Crystal record: In2PSb (C222)

This crystal was derived from In2AsSb (C222; itself made from InSb by substitution) by replacing As by P.

How was it computed?
GPAW relaxed the cell in PBE, with GPAW's PBE PAW data sets, plane waves to 850 eV, Gaussian smearing of 0.1 eV. A copy was also relaxed with the machine-learned potential PET-OMat-S.

Computing times, on virtual CPUs of a shared server
Method | k-points | One run
PBE (GPAW) | 12×12×5 | 4.7 min on 4 CPUs
r2SCAN (VASP) | 12×12×5 | not given
PET-OMat-S | n/a | under 1 s on 1 CPU
One run is the wall time to compute the 4-atom cell from scratch, at fixed geometry with those k-points, plus any analysis of its bands, orbitals and charges, which differs between methods.

A machine-learned potential finds that this structure, once disturbed, distorts and gains at least 51 meV per atom. The density of states is a broadened average over interpolated bands, and can be 20% or more from the value at the Fermi level itself. The formation energy's elemental references include orthorhombic P. The Fermi velocity is from interpolated bands, which at times puts it 10 to 20% too low.

What does the calculation predict?
Property | Method and value
Formation energy (eV/atom) | PBE gives 0.095, PET-OMat-S gives 0.099
Volume per atom (Å³) | PBE gives 24.64, PET-OMat-S gives 24.73
Bulk modulus (GPa) | PET-OMat-S gives 55
Density of states at E_F (states/eV per atom) | PBE gives 0.44
Highest phonon at Γ (cm⁻¹) | PET-OMat-S gives 180
Mean Fermi velocity (10⁵ m/s) | PBE gives 8.6

It has no band gap in PBE.

What is known of its stability?
At 0 K, local-orbital PBEsol in the program SIESTA finds almost no stiffness against one strain. In PBE it is unstable against its elements.

Where are the atoms?
data_In2PSb
_symmetry_space_group_name_H-M 'C222'
_symmetry_Int_Tables_number 21
_cell_length_a 3.238
_cell_length_b 7.732
_cell_length_c 7.874
_cell_angle_alpha 90
_cell_angle_beta 90
_cell_angle_gamma 90
loop_
_atom_site_label
_atom_site_fract_x
_atom_site_fract_y
_atom_site_fract_z
P1 0 0 0
In1 0.25 0.75 0.2223
Sb1 0 0.5 0.5